Relaxed structures: Zr2S3

In Zr2S3, one Zr atom in 16 (site 2 of 3) was replaced by Ti or Ta. All runs used one cell of 40 atoms, in which the atoms and the lattice relaxed.

Zr2S3 (P-31c), relaxed in r2SCAN:
{"group": "P-31c", "cell": {"a": 6.267, "c": 12.401}, "sites": [["S", "12i", 0.0025, 0.3317, 0.6257], ["Zr", "2b", 0, 0, 0], ["Zr", "2d", "1/3", "2/3", 0.75], ["Zr", "4f", "1/3", "2/3", 0.003]]}

Zr2S3 (P-31c), relaxed in PBEsol:
{"group": "P-31c", "cell": {"a": 6.134, "c": 12.419}, "sites": [["S", "12i", 0.0005, 0.3302, 0.8726], ["Zr", "2b", 0, 0, 0], ["Zr", "2c", "1/3", "2/3", 0.25], ["Zr", "4f", "1/3", "2/3", 0.5021]]}

Ti substituting for Zr (site 2 of 3) in Zr2S3 (P-31c), 1 in 16, relaxed in r2SCAN:
{"group": "P312", "cell": {"a": 6.264, "c": 24.522}, "sites": [["S", "6l", 0.0027, 0.3318, 0.437], ["S", "6l", 0.0068, 0.3364, 0.9425], ["S", "6l", 0.3314, 0.0038, 0.184], ["S", "6l", 0.3314, 0.0024, 0.6901], ["Ti", "1c", "1/3", "2/3", 0], ["Zr", "1d", "1/3", "2/3", 0.5], ["Zr", "2g", 0, 0, 0.1199], ["Zr", "2g", 0, 0, 0.3735], ["Zr", "2h", "1/3", "2/3", 0.1223], ["Zr", "2h", "1/3", "2/3", 0.372], ["Zr", "2i", "2/3", "1/3", 0.1188], ["Zr", "2i", "2/3", "1/3", 0.2472], ["Zr", "2i", "2/3", "1/3", 0.3749]]}

Ti substituting for Zr (site 2 of 3) in Zr2S3 (P-31c), 1 in 16, relaxed in PBEsol:
{"group": "P312", "cell": {"a": 6.127, "c": 24.534}, "sites": [["S", "6l", 0.0006, 0.3301, 0.6913], ["S", "6l", 0.0033, 0.334, 0.9442], ["S", "6l", 0.3294, 0.0007, 0.1844], ["S", "6l", 0.3302, 0.0004, 0.4378], ["Ti", "1c", "1/3", "2/3", 0], ["Zr", "1d", "1/3", "2/3", 0.5], ["Zr", "2g", 0, 0, 0.1194], ["Zr", "2g", 0, 0, 0.3733], ["Zr", "2h", "1/3", "2/3", 0.1213], ["Zr", "2h", "1/3", "2/3", 0.3722], ["Zr", "2i", "2/3", "1/3", 0.1187], ["Zr", "2i", "2/3", "1/3", 0.2468], ["Zr", "2i", "2/3", "1/3", 0.3743]]}

Ta substituting for Zr (site 2 of 3) in Zr2S3 (P-31c), 1 in 16, relaxed in r2SCAN:
{"group": "P312", "cell": {"a": 6.266, "c": 24.483}, "sites": [["S", "6l", 0.0027, 0.3317, 0.437], ["S", "6l", 0.0034, 0.3323, 0.9437], ["S", "6l", 0.3313, 0.0024, 0.6903], ["S", "6l", 0.3318, 0.0035, 0.1836], ["Ta", "1c", "1/3", "2/3", 0], ["Zr", "1d", "1/3", "2/3", 0.5], ["Zr", "2g", 0, 0, 0.1201], ["Zr", "2g", 0, 0, 0.3734], ["Zr", "2h", "1/3", "2/3", 0.1215], ["Zr", "2h", "1/3", "2/3", 0.3718], ["Zr", "2i", "2/3", "1/3", 0.1187], ["Zr", "2i", "2/3", "1/3", 0.247], ["Zr", "2i", "2/3", "1/3", 0.3747]]}

Ta substituting for Zr (site 2 of 3) in Zr2S3 (P-31c), 1 in 16, relaxed in PBEsol:
{"group": "P312", "cell": {"a": 6.127, "c": 24.555}, "sites": [["S", "6l", 0.0006, 0.33, 0.6912], ["S", "6l", 0.33, 0.0003, 0.1845], ["S", "6l", 0.3302, 0.0002, 0.4379], ["S", "6l", 0.3302, 0.0005, 0.9446], ["Ta", "1c", "1/3", "2/3", 0], ["Zr", "1d", "1/3", "2/3", 0.5], ["Zr", "2g", 0, 0, 0.1201], ["Zr", "2g", 0, 0, 0.3734], ["Zr", "2h", "1/3", "2/3", 0.1211], ["Zr", "2h", "1/3", "2/3", 0.3721], ["Zr", "2i", "2/3", "1/3", 0.1191], ["Zr", "2i", "2/3", "1/3", 0.2471], ["Zr", "2i", "2/3", "1/3", 0.3744]]}
